Crystal record: Nb2Ti2BiSb (I4mm)

This crystal was modelled from Zr2Ti2BiSb (I4mm) by replacing Zr by Nb.

Method
Our DFT code relaxed the cell in PBEsol, with our DFT code's soft PAW datasets, plane waves to 420 eV, Gaussian smearing of 0.1 eV. A copy was also relaxed with the hybrid HSE06 (our DFT code), r2SCAN (our DFT code) and r2SCAN-L (VASP).

Computing times, on virtual CPUs of a shared AMD EPYC server
Method | k-points | One run
PBEsol (our DFT code) | 9×9×9 | 42 s on 1 CPU
r2SCAN (our DFT code) | 9×9×9 | 41 s on 1 CPU
r2SCAN-L (VASP) | 9×9×9 | not given
HSE06 (our DFT code) | 7×7×7 | 50 s on 6 CPUs
One run is the wall time to compute the 6-atom cell from scratch, at fixed geometry with those k-points, plus any analysis of its bands, orbitals and charges, which differs between methods.

A machine-learned potential finds that this structure, once disturbed, distorts and gains at least 40 meV per atom. HSE06 tends to make a metal's bands too wide and its moments too large, so a GGA is often nearer to measurement. r2SCAN-L is an orbital-free form of r2SCAN, which takes the density's Laplacian in place of the kinetic energy density. The density of states is a broadened average over interpolated bands, and can be 20% or more from the value at the Fermi level itself.

Structure
{"space_group": "I4mm (No. 107)", "abc_angstrom": [4.188, 4.188, 13.593], "angles": [90, 90, 90], "sites": [["Ti", "4b", 0, 0.5, 0.3254], ["Nb", "2a", 0, 0, 0.9632], ["Nb", "2a", 0, 0, 0.6831], ["Sb", "2a", 0, 0, 0.469], ["Bi", "2a", 0, 0, 0.176]]}

Properties
Formation energy (eV/atom): PBEsol gives −0.120, HSE06 gives −0.178, r2SCAN gives −0.157, r2SCAN-L gives −0.108
Volume per atom (Å³): PBEsol gives 19.87, HSE06 gives 20.39, r2SCAN gives 20.69, r2SCAN-L gives 20.87
Bulk modulus (GPa): PBEsol gives 92, HSE06 gives 104, r2SCAN gives 99
Density of states at E_F (states/eV per atom): PBEsol gives 0.81, HSE06 gives 0.57, r2SCAN gives 0.70, r2SCAN-L gives 0.73
Shear modulus (GPa): PBEsol gives 17, HSE06 gives 23, r2SCAN gives 30
Highest phonon at Γ (cm⁻¹): PBEsol gives 283, HSE06 gives 293, r2SCAN gives 284

It has no band gap in PBEsol, and the states at the Fermi level are mainly Nb d and Ti d. It has none in HSE06 either. The machine-learned potential SevenNet-0 has no result, as it relaxes the crystal to another structure.

Stability
At 0 K, PBEsol finds no imaginary vibration at the zone centre.